Relaxed structures: AgSiF6

Sheets with different numbers of (010) layers were taken from layered AgSiF6, stacked as in the bulk. Each sheet stands free in vacuum, and its atoms and in-plane lattice relaxed.

AgSiF6 (P-1), relaxed in PBE+D3(BJ) (VASP):
{"group": "P-1", "cell": {"a": 4.87, "b": 5.054, "c": 5.269, "alpha": 115.6, "beta": 90.32, "gamma": 117.69}, "sites": [["Ag", "1a", 0, 0, 0], ["F", "2i", 0.1577, 0.6255, 0.3061], ["F", "2i", 0.3002, 0.1607, 0.7359], ["F", "2i", 0.4292, 0.1563, 0.2863], ["Si", "1f", 0.5, 0, 0.5]]}

A sheet of AgSiF6 (P-1), 1 layer, relaxed in PBE+D3(BJ) (VASP):
8
Lattice="4.6853 0.2166 0 0.2327 5.159 0 0 0 15.9664" pbc="T T F"
F 3.536 2.511 6.738
F 1.477 3.741 6.982
F 1.591 1.304 7.361
Ag 0 0 7.983
Si 2.459 2.688 7.983
F 3.328 4.072 8.605
F 3.441 1.635 8.984
F 1.382 2.864 9.229

A sheet of AgSiF6 (P-1), 2 layers, relaxed in PBE+D3(BJ) (VASP):
16
Lattice="4.8114 0.0145 0 0.0157 5.2401 0 0 0 20.0319" pbc="T T F"
F 3.363 2.765 6.597
F 1.678 1.239 7.325
F 1.231 3.656 7.26
Si 2.472 2.657 7.975
Ag 0.087 0.022 8.086
F 3.696 1.673 8.735
F 3.225 4.082 8.653
F 1.569 2.526 9.38
F 0.688 5.031 10.652
F 3.357 0.659 11.297
F 3.844 3.491 11.379
Ag 2.155 2.296 11.945
Si 4.597 4.915 12.057
F 0.564 1.078 12.707
F 1.027 3.902 12.772
F 3.706 4.807 13.435
